Monoclinic Zr3Pd3PtAs4 from first principles

This crystal was modelled from Zr3Pt4Sb4 (I-42m) by replacing Sb by As, then replacing 75% of the Pt by Pd in an ordered pattern.

The DFT code relaxed the cell in HSE06, with the DFT code's soft PAW datasets, plane waves to 420 eV, Gaussian smearing of 0.02 eV. A copy was also relaxed with r2SCAN, the machine-learned potential PET-MAD-S 1.6 and PBEsol.

Computing times, on virtual CPUs of a shared AMD EPYC server
Method | k-points | One run
HSE06 | 5×5×5 | 3.2 min on 6 CPUs
PBEsol | 5×5×5 | 2 min on 1 CPU
r2SCAN | 5×5×5 | 3.1 min on 1 CPU
HISS | 3×3×3 | 98 s on 2 CPUs
PET-MAD-S 1.6 | n/a | under 1 s on 1 CPU
One run is the wall time to compute the 11-atom cell from scratch, at fixed geometry with those k-points, plus any analysis of its bands, orbitals and charges, which differs between methods.

Spin-orbit coupling is left out of the properties listed below, though the crystal holds Pt.

The crystal is monoclinic (Cm). Its primitive cell in fractional coordinates:
a, b, c = 7.37, 7.37, 7.347 Å; α, β, γ = 131.08°, 131.08°, 71.51°
Zr 0.9988 0.9988 0.995
Zr 0.2527 0.7467 0.5007
Zr 0.7467 0.2527 0.5007
As 0.0061 0.5004 0.5057
As 0.5004 0.0061 0.5057
As 0.2539 0.2539 0.9998
As 0.7461 0.7461 0.9994
Pd 0.876 0.3786 0.0031
Pd 0.6249 0.6249 0.4975
Pd 0.3786 0.876 0.0031
Pt 0.1158 0.1158 0.4894

Property | HSE06 | r2SCAN | PET-MAD-S 1.6 | PBEsol
Band gap (eV) | 0.97 | 0.79 | n/a | 0.69
Formation energy (eV/atom) | −0.958 | −0.855 | −0.835 | −0.754
Volume per atom (Å³) | 20.19 | 20.42 | 19.97 | 19.98
Harmonic-mean electron mass (m_e) | n/a | 0.460 | n/a | 0.416
Harmonic-mean hole mass (m_e) | n/a | 0.38 | n/a | 0.44

In HSE06 the gap is indirect.

At 0 K, PET-MAD-S 1.6 finds it unstable, with imaginary vibration at the zone centre (down to 58i cm⁻¹).